Relaxed structures: Y2Rh3Cu

One point defect at a time was put into Y2Rh3Cu: Cu vacancy; Y vacancy; Rh vacancy. The perfect cell has 24 atoms. Its lattice was held, and the atoms relaxed.

Y2Rh3Cu (R-3m), relaxed in r2SCAN+rVV10:
{"group": "R-3m", "cell": {"a": 5.383, "c": 12.203}, "sites": [["Cu", "3a", 0, 0, 0], ["Rh", "9d", 0, 0.5, 0.5], ["Y", "6c", 0, 0, 0.3723]]}

A neutral Cu vacancy in Y2Rh3Cu (R-3m), 24-atom cell, relaxed in r2SCAN:
{"group": "R-3m", "cell": {"a": 10.804, "c": 12.253}, "sites": [["Cu", "9e", 0, 0.5, 0], ["Rh", "18g", 0, 0.2505, 0.5], ["Rh", "18h", 0.0816, 0.1633, 0.1667], ["Y", "6c", 0, 0, 0.3735], ["Y", "18h", 0.0005, 0.5003, 0.6276]]}

A neutral Cu vacancy in Y2Rh3Cu (R-3m), 24-atom cell, relaxed in PBEsol:
{"group": "R-3m", "cell": {"a": 10.702, "c": 12.209}, "sites": [["Cu", "9e", 0, 0.5, 0], ["Rh", "18g", 0, 0.2504, 0.5], ["Rh", "18h", 0.0817, 0.1635, 0.1663], ["Y", "6c", 0, 0, 0.3738], ["Y", "18h", 0.0005, 0.5003, 0.6269]]}

A neutral Cu vacancy in Y2Rh3Cu (R-3m), 24-atom cell, relaxed in r2SCAN+rVV10:
{"group": "R-3m", "cell": {"a": 10.765, "c": 12.203}, "sites": [["Cu", "9e", 0, 0.5, 0], ["Rh", "18g", 0, 0.2503, 0.5], ["Rh", "18h", 0.0816, 0.1633, 0.1662], ["Y", "6c", 0, 0, 0.3733], ["Y", "18h", 0.0006, 0.5003, 0.6275]]}

A neutral Y vacancy in Y2Rh3Cu (R-3m), 24-atom cell, relaxed in r2SCAN:
{"group": "R3m", "cell": {"a": 10.804, "c": 12.253}, "sites": [["Cu", "3a", 0, 0, 0.994], ["Cu", "9b", 0.1689, 0.3378, 0.335], ["Rh", "9b", 0.0833, 0.1666, 0.1596], ["Rh", "9b", 0.1613, 0.0806, 0.8279], ["Rh", "18c", 0.0045, 0.2609, 0.5054], ["Y", "3a", 0, 0, 0.5862], ["Y", "9b", 0.1686, 0.3373, 0.7075], ["Y", "9b", 0.194, 0.3881, 0.9748]]}

A neutral Y vacancy in Y2Rh3Cu (R-3m), 24-atom cell, relaxed in PBEsol:
{"group": "R3m", "cell": {"a": 10.702, "c": 12.209}, "sites": [["Cu", "3a", 0, 0, 0.9946], ["Cu", "9b", 0.1682, 0.3364, 0.3352], ["Rh", "9b", 0.0833, 0.1666, 0.1601], ["Rh", "9b", 0.162, 0.081, 0.8287], ["Rh", "18c", 0.0036, 0.2596, 0.5051], ["Y", "3a", 0, 0, 0.588], ["Y", "9b", 0.1682, 0.3364, 0.7078], ["Y", "9b", 0.1914, 0.3828, 0.9728]]}

A neutral Y vacancy in Y2Rh3Cu (R-3m), 24-atom cell, relaxed in r2SCAN+rVV10:
{"group": "R3m", "cell": {"a": 10.765, "c": 12.203}, "sites": [["Cu", "3a", 0, 0, 0.994], ["Cu", "9b", 0.1686, 0.3371, 0.3351], ["Rh", "9b", 0.0833, 0.1665, 0.1598], ["Rh", "9b", 0.1614, 0.0807, 0.828], ["Rh", "18c", 0.0043, 0.2604, 0.5054], ["Y", "3a", 0, 0, 0.5868], ["Y", "9b", 0.1686, 0.3373, 0.7075], ["Y", "9b", 0.1933, 0.3865, 0.9743]]}

A neutral Rh vacancy in Y2Rh3Cu (R-3m), 24-atom cell, relaxed in r2SCAN:
{"group": "C2/m", "cell": {"a": 10.278, "b": 10.804, "c": 7.456, "beta": 94.15}, "sites": [["Cu", "4h", 0, 0.2517, 0.5], ["Cu", "4i", 0.2472, 0, 0.9965], ["Rh", "2b", 0, 0.5, 0], ["Rh", "4f", 0.25, 0.25, 0.5], ["Rh", "8j", 0.1243, 0.1229, 0.7499], ["Rh", "8j", 0.128, 0.3756, 0.7527], ["Y", "4i", 0.1184, 0, 0.3668], ["Y", "4i", 0.1217, 0.5, 0.3765], ["Y", "8j", 0.129, 0.2529, 0.1271]]}

A neutral Rh vacancy in Y2Rh3Cu (R-3m), 24-atom cell, relaxed in PBEsol:
{"group": "C2/m", "cell": {"a": 10.219, "b": 10.702, "c": 7.399, "beta": 93.83}, "sites": [["Cu", "4h", 0, 0.2518, 0.5], ["Cu", "4i", 0.2468, 0, 0.9972], ["Rh", "2b", 0, 0.5, 0], ["Rh", "4f", 0.25, 0.25, 0.5], ["Rh", "8j", 0.124, 0.1231, 0.7503], ["Rh", "8j", 0.1279, 0.3755, 0.7525], ["Y", "4i", 0.1195, 0, 0.3687], ["Y", "4i", 0.1222, 0.5, 0.3761], ["Y", "8j", 0.1281, 0.2523, 0.1264]]}

A neutral Rh vacancy in Y2Rh3Cu (R-3m), 24-atom cell, relaxed in r2SCAN+rVV10:
{"group": "C2/m", "cell": {"a": 10.238, "b": 10.765, "c": 7.428, "beta": 94.17}, "sites": [["Cu", "4h", 0, 0.2517, 0.5], ["Cu", "4i", 0.2468, 0, 0.9971], ["Rh", "2b", 0, 0.5, 0], ["Rh", "4f", 0.25, 0.25, 0.5], ["Rh", "8j", 0.124, 0.1229, 0.7504], ["Rh", "8j", 0.1279, 0.3757, 0.7525], ["Y", "4i", 0.1185, 0, 0.3666], ["Y", "4i", 0.1218, 0.5, 0.3763], ["Y", "8j", 0.1287, 0.2526, 0.1269]]}
